Relaxed structures: ScInS3

Sheets with different numbers of (010) layers were taken from layered ScInS3, stacked as in the bulk. Indices refer to the conventional cell of the ordered crystal (Cmc21). Each sheet stands free in vacuum, and its atoms and in-plane lattice relaxed.

ScInS3 (Cmc21), relaxed in HSE06+D3 (VASP):
{"group": "Cmc2_1", "cell": {"a": 3.87, "b": 19.383, "c": 6.318}, "sites": [["In", "4a", 0, 0.3871, 0.0615], ["S", "4a", 0, 0.0641, 0.7453], ["S", "4a", 0, 0.2739, 0.2665], ["S", "4a", 0, 0.3897, 0.6825], ["Sc", "4a", 0, 0.1711, 0.9995]]}

ScInS3 (Cmc21), relaxed in rVV10 (VASP):
{"group": "Cmc2_1", "cell": {"a": 3.911, "b": 19.037, "c": 6.4}, "sites": [["In", "4a", 0, 0.3914, 0.0594], ["S", "4a", 0, 0.0586, 0.7493], ["S", "4a", 0, 0.2735, 0.2677], ["S", "4a", 0, 0.3938, 0.6783], ["Sc", "4a", 0, 0.1701, 0.0006]]}

A sheet of ScInS3 (Cmc21), 1 layer, relaxed in HSE06+D3 (VASP):
10
Lattice="3.8658 0.0003 0 -0.0006 6.3207 0 0 0 20.2864" pbc="T T F"
S 0 4.693 6.536
S 1.933 1.155 7.414
In 1.933 3.549 7.516
Sc 0 0 8.598
S 1.932 4.859 9.692
S 0 1.698 10.594
Sc 1.933 3.161 11.688
In 0 0.389 12.771
S 0 4.315 12.873
S 1.933 1.533 13.75

A sheet of ScInS3 (Cmc21), 1 layer, relaxed in rVV10 (VASP):
10
Lattice="3.8966 0.0003 0 -0.0006 6.4037 0 0 0 20.2864" pbc="T T F"
S 0 4.765 6.509
S 1.948 1.144 7.368
In 1.948 3.58 7.514
Sc 0 0.01 8.594
S 1.948 4.943 9.725
S 0 1.741 10.561
Sc 1.948 3.212 11.693
In 0 0.378 12.773
S 0 4.346 12.918
S 1.948 1.564 13.778

A sheet of ScInS3 (Cmc21), 1 layer, relaxed in r2SCAN+D3(BJ) (our DFT code):
10
Lattice="3.8585 0.0003 0 -0.0006 6.3354 0 0 0 20.2864" pbc="T T F"
S 0 4.69 6.556
S 1.929 1.153 7.404
In 1.929 3.551 7.562
Sc 0 0.006 8.594
S 1.929 4.889 9.726
S 0 1.722 10.561
Sc 1.929 3.174 11.692
In 0 0.383 12.724
S 0 4.32 12.882
S 1.929 1.522 13.73

A sheet of ScInS3 (Cmc21), 1 layer, relaxed in LDA (CP2K):
10
Lattice="3.7857 0.0003 0 -0.0006 6.2406 0 0 0 20.2864" pbc="T T F"
S 0 4.649 6.591
S 1.893 1.109 7.418
In 1.893 3.493 7.615
Sc -0.001 6.233 8.62
S 1.892 4.83 9.761
S 0 1.71 10.526
Sc 1.893 3.113 11.666
In 0 0.373 12.672
S 0 4.229 12.869
S 1.893 1.529 13.696

A sheet of ScInS3 (Cmc21), 2 layers, relaxed in HSE06+D3 (VASP):
20
Lattice="3.8669 0.0003 0 -0.0006 6.3191 0 0 0 29.8109" pbc="T T F"
S 0 4.695 6.43
S 1.933 1.155 7.315
In 1.933 3.55 7.406
Sc 0 0 8.497
S 1.933 4.855 9.585
S 0 1.684 10.502
Sc 1.933 3.157 11.573
In 0 0.388 12.695
S 0 4.312 12.755
S 1.933 1.549 13.645
S 1.933 4.709 16.166
S 0 1.152 17.056
In 0 3.547 17.116
Sc 1.933 6.316 18.238
S 0 4.844 19.309
S 1.933 1.695 20.226
Sc 0 3.159 21.313
In 1.933 0.391 22.405
S 1.933 4.315 22.496
S 0 1.535 23.381

A sheet of ScInS3 (Cmc21), 2 layers, relaxed in rVV10 (VASP):
20
Lattice="3.903 0.0003 0 -0.0006 6.4011 0 0 0 29.8109" pbc="T T F"
S 0 4.767 6.496
S 1.951 1.145 7.369
In 1.951 3.581 7.494
Sc 0 0.01 8.59
S 1.951 4.937 9.709
S 0 1.716 10.574
Sc 1.951 3.205 11.662
In 0 0.378 12.819
S 0 4.341 12.886
S 1.951 1.593 13.778
S 1.951 4.793 16.033
S 0 1.14 16.925
In 0 3.579 16.992
Sc 1.951 0.005 18.149
S 0 4.917 19.236
S 1.951 1.736 20.102
Sc 0 3.21 21.221
In 1.951 0.381 22.317
S 1.951 4.345 22.442
S 0 1.567 23.315

A sheet of ScInS3 (Cmc21), 2 layers, relaxed in r2SCAN+D3(BJ) (our DFT code):
20
Lattice="3.8626 0.0003 0 -0.0006 6.3302 0 0 0 29.8109" pbc="T T F"
S 0 4.691 6.555
S 1.931 1.152 7.42
In 1.931 3.551 7.554
Sc 0 0.004 8.606
S 1.931 4.879 9.722
S 0 1.696 10.59
Sc 1.931 3.165 11.679
In 0 0.385 12.784
S 0 4.315 12.863
S 1.931 1.552 13.746
S 1.931 4.717 16.065
S 0 1.15 16.948
In 0 3.55 17.027
Sc 1.931 0 18.132
S 0 4.861 19.221
S 1.931 1.714 20.089
Sc 0 3.169 21.205
In 1.931 0.385 22.257
S 1.931 4.317 22.391
S 0 1.526 23.256

A sheet of ScInS3 (Cmc21), 2 layers, relaxed in LDA (CP2K):
20
Lattice="3.7912 0.0003 0 -0.0006 6.2381 0 0 0 29.8109" pbc="T T F"
S 0 4.649 6.697
S 1.895 1.108 7.534
In 1.895 3.493 7.717
Sc -0.001 6.229 8.733
S 1.895 4.824 9.864
S 0 1.69 10.654
Sc 1.895 3.108 11.763
In 0 0.377 12.824
S 0 4.227 12.964
S 1.895 1.553 13.818
S 1.895 4.672 15.993
S 0 1.107 16.847
In 0 3.497 16.987
Sc 1.895 6.227 18.048
S 0 4.809 19.157
S 1.895 1.705 19.947
Sc 0 3.11 21.078
In 1.896 0.374 22.094
S 1.895 4.227 22.277
S 0 1.53 23.114
